Crystal record: MnCo2Zn (R-3m)

MnCo2Zn was modelled from MnIr2Ga (Fm-3m) by replacing Ga by Zn, then replacing Ir by Co.

Structure relaxed by r2SCAN in the program VASP. Relaxed separately: the machine-learned potential MACE-MPA-0.

Computing times, on virtual CPUs of a shared Intel Xeon server
Method | k-points | One run
r2SCAN (VASP) | 10×10×10 | not given
MACE-MPA-0 | n/a | under 1 s on 1 CPU
PBEsol+DMFT (w2dynamics) | 18×18×18 | 8.6 min on 8 CPUs
One run is the wall time to compute the 8-atom cell from scratch, at fixed geometry with those k-points, plus any analysis of its bands, orbitals and charges, which differs between methods. DMFT's k-points and times are for primitive cells, which can have fewer atoms, and one run covers its bands and all the iterations of its loop.

The relaxed crystal lies within 0.1 Å of the higher symmetry Fm-3m. In a test of crystals so near a higher symmetry, about one in twenty had stopped over 1 meV per atom short of its minimum. r2SCAN tends to overstate a metal's moments. The formation energy's elemental references include antiferromagnetic fcc Mn. Bulk MnCo2Zn was computed with one antiparallel order, which can lower its symmetry. At its relaxed geometry under PBEsol, the parallel order ends about 30 meV per magnetic atom lower, so the moment, gap and stability given are not the ground state's. That test may not hold for r2SCAN, which finds much larger moments.

Property | Method and value
Formation energy (eV/atom) | MACE-MPA-0 gives −0.018
Volume per atom (Å³) | MACE-MPA-0 gives 11.85
Bulk modulus (GPa) | MACE-MPA-0 gives 159

Dynamical mean-field theory (PBEsol+DMFT in w2dynamics; U = 7.3 eV and J = 0.88 eV on Co d; U = 6 eV and J = 0.76 eV on Mn d) describes the paramagnet at 600 K. Such results depend on U and J. The paramagnet is a bad metal, in which d electrons of Mn scatter too strongly to form quasiparticles, so it has no mass enhancement. It has unscreened d moments of up to 3.2 μB.

At 0 K, MACE-MPA-0 finds no imaginary vibration in a supercell of 32 atoms.

The crystal is trigonal, R-3m (No. 166, hexagonal axes), with a = 4.037 Å, c = 10.021 Å. Its sites are Mn 3a (0, 0, 0); Zn 3b (0, 0, 1/2); Co 6c (0, 0, 0.2483).